Relaxed structures: GeSi5N8

One point defect at a time was put into GeSi5N8: N vacancy (site 1 of 8); N vacancy (site 8 of 8); Si vacancy (site 3 of 5). The perfect cell has 28 atoms. Its lattice was held, and the atoms relaxed.

A neutral N vacancy (site 1 of 8) in GeSi5N8 (Pm), 28-atom cell, spin-polarized, relaxed in PBEsol (VASP):
27
Lattice="0 -5.8786 0 -3.8321 0 -6.6528 7.7009 2.9393 -0.0212" pbc="T T T"
N 1.493 -2.939 -6.434
N 1.534 0 -6.406
Si 1.428 -1.471 -5.469
Si 1.428 1.471 -5.469
Ge -1.643 -4.4 -5.173
Ge -1.643 -1.479 -5.173
N -2.57 0 -4.735
N -2.601 -2.939 -4.601
N 0.035 -4.403 -4.436
N 0.035 -1.476 -4.436
N 2.781 -1.477 -4.367
N 2.781 1.477 -4.367
Si 3.615 -2.939 -3.957
Si 3.528 0 -3.754
Si 0.215 -4.406 -2.709
Si 0.215 -1.473 -2.709
N 1.03 -2.939 -2.205
N 3.911 -2.939 -2.25
N 0.965 0 -2.186
N 6.335 -1.474 -1.992
N 6.335 1.474 -1.992
Si 5.505 -2.939 -1.524
Si 5.513 0 -1.505
Si 2.522 0 -1.378
Si 2.487 -2.939 -1.253
N 2.531 -4.427 -0.361
N 2.531 -1.452 -0.361
